Co4SiGe3 (Im-3m)

Co4SiGe3 was modelled from CoSi (P213) by relaxing it anew from the CsCl type structure, then replacing 75% of the Si by Ge in an ordered pattern.

VASP relaxed the cell in PBEsol, with PBE PAW potentials (Si, Co, Ge_d), a 500 eV cutoff, Gaussian smearing of 0.1 eV. A copy was also relaxed with the machine-learned potential PET-OMat-S.

Computing times, on virtual CPUs of a shared server
Method | k-points | One run
PBEsol (VASP) | 10×10×10 | 3 min on 2 CPUs
PET-OMat-S | n/a | under 1 s on 1 CPU
One run is the wall time to compute the 8-atom cell from scratch, at fixed geometry with those k-points, plus any analysis of its bands, orbitals and charges, which differs between methods.

Bulk Co4SiGe3 was computed with parallel spins. At its relaxed geometry under PBEsol, one antiparallel start ends about 15 meV per magnetic atom higher, and no other order was tried. The k-mesh alone can make changes of about 3% in the density of states, so its trend here is hardly resolved.

data_Co4SiGe3
_symmetry_space_group_name_H-M 'Im-3m'
_symmetry_Int_Tables_number 229
_cell_length_a 5.703
_cell_length_b 5.703
_cell_length_c 5.703
_cell_angle_alpha 90
_cell_angle_beta 90
_cell_angle_gamma 90
loop_
_atom_site_label
_atom_site_fract_x
_atom_site_fract_y
_atom_site_fract_z
Ge1 0 0 0.5
Si1 0 0 0
Co1 0.25 0.25 0.25

Property | Method and value
Formation energy (eV/atom) | PBEsol gives −0.192, PET-OMat-S gives −0.095
Spin moment per atom (μB) | PBEsol gives 0.31
Volume per atom (Å³) | PBEsol gives 11.59, PET-OMat-S gives 12.10
Bulk modulus (GPa) | PET-OMat-S gives 159

It has no band gap in PBEsol, and the states at the Fermi level are mainly Co d.

At 0 K, PET-OMat-S finds no imaginary vibration in a supercell of 64 atoms. Its PBEsol energy of mixing from CoSi and CoGe in the Pm-3m structure is +26 meV/atom.